Orthorhombic SrFe2Nb2O9 from first principles

The starting structure is that of SrBi2Ta2O9 (Aea2), with Bi replaced by Fe, and Ta replaced by Nb.

VASP relaxed the atoms and the lattice in PBE+U, with PBE PAW potentials (O, Fe_pv, Sr_sv, Nb_pv), a 520 eV cutoff, Gaussian smearing of 0.05 eV, U = 5.3 eV on Fe d and 4×4×4 k-points along the computed cell's own vectors. r2SCAN was run once at that geometry, with no U, from the same starting spins. The spins are collinear and spin–orbit coupling is left out, so no moment has an orbital part. An atom's moment is the part within a sphere round it, so the atoms' moments needn't add up to the cell's. In a test, such moments on V to Ni lay typically 0.2 to 0.4 μB from measured ordered moments. In a test, a search of spin orders like the one below ended with antiparallel spins for three in four known antiferromagnets, and with parallel ones for seven in eight ferromagnets.

Computing times, on virtual CPUs of a shared server
Method | k-points | Work | Runs | Total CPU time
PBE+U (VASP) | 4×4×4 | 1 cell of 28 atoms, relaxed | 8 | 8.2 h
r2SCAN (VASP) | 4×4×4 | 1 cell of 28 atoms, fixed geometry | 1 | 2.5 h
A total includes any relaxation, mostly from another method's geometry, and further runs for band edges, spin states, other properties or references, whose cells and meshes can differ.

The atoms moved far, or the cell changed much in shape, as it relaxed. So its bonds may not be those of the starting structure. The PBE+U formation energy is against the pure elements, each relaxed by the same method but with no U on Fe. It includes the fitted corrections of Wang et al. (2021) that the Materials Project uses: −0.687 eV for each O and −2.256 eV for each Fe. In a test on known compounds, such values lay typically 0.05 eV per atom from measured enthalpies, and over 0.18 in one case of ten. It doesn't show whether the crystal is stable against other compounds.

The crystal is orthorhombic (Aea2). Its 28-atom cell in extended XYZ format, in Å:
28
Lattice="-5.5586 0 0 0 0 -5.5663 0 -13.1035 -2.7831" pbc="T T T"
O -2.776 -4.075 -4.766
O -4.169 -6.55 -3.362
O -1.389 -6.553 -6.145
O -0.004 -4.075 -1.983
O 0 0 -1.978
O -2.779 0 -4.761
O -4.049 -11.189 -3.492
O -1.51 -1.914 -0.709
O -1.534 -11.181 -6.011
O -1.39 -6.553 -3.362
O -1.245 -11.181 -3.228
O -1.269 -1.914 -3.492
O -4.314 -1.923 -0.445
O -4.289 -11.189 -6.275
O -5.555 -9.028 -4.766
O -4.024 -1.923 -3.228
O -2.783 -9.028 -1.983
O -4.169 -6.55 -6.145
Fe -5.558 -7.219 -4.753
Fe -0.001 -5.884 -1.97
Fe -2.778 -5.884 -4.753
Fe -2.78 -7.219 -1.97
Sr 0 0 -4.802
Sr -2.779 0 -2.019
Nb -2.773 -10.957 -7.606
Nb -2.785 -2.147 -4.823
Nb -0.006 -10.957 -4.823
Nb -5.553 -2.147 -2.04

Spin moments in μB, in the same order of atoms:
PBE+U: 0.18 0.00 0.00 −0.18 0.00 0.00 0.00 0.00 0.00 0.00 0.00 0.00 0.00 0.00 0.18 0.00 −0.18 0.00 4.22 −4.22 4.22 −4.22 0.00 0.00 −0.03 0.03 0.03 −0.03
r2SCAN: 0.24 0.00 0.00 −0.24 0.00 0.00 0.00 0.00 0.00 0.00 0.00 0.00 0.00 0.00 0.24 0.00 −0.24 0.00 4.01 −4.01 4.01 −4.01 0.00 0.00 −0.04 0.04 0.04 −0.04

Property | Method and value
Net spin moment of the 28-atom cell | PBE+U gives 0.00 μB, r2SCAN gives 0.00 μB
Formation energy | PBE+U gives −2.626 eV/atom
Volume | PBE+U gives 14.48 Å³ per atom

In PBE+U the state given has antiparallel spins that cancel, and a gap at the computed k-points. Its spins started with sizes of 5 μB on Fe. The crystal was first relaxed from a start with parallel spins, and two other patterns of signs were then tried at that geometry. The lower lay 83 meV per atom of Fe below the first state, so it was relaxed in its turn and is the one given. The first had parallel spins, with a net moment of 20.00 μB for this cell. An order that wasn't tried may lie lower. The relaxation kept the symmetry of the atoms and their starting spins. Any distortions of under 0.02 Å were then averaged out.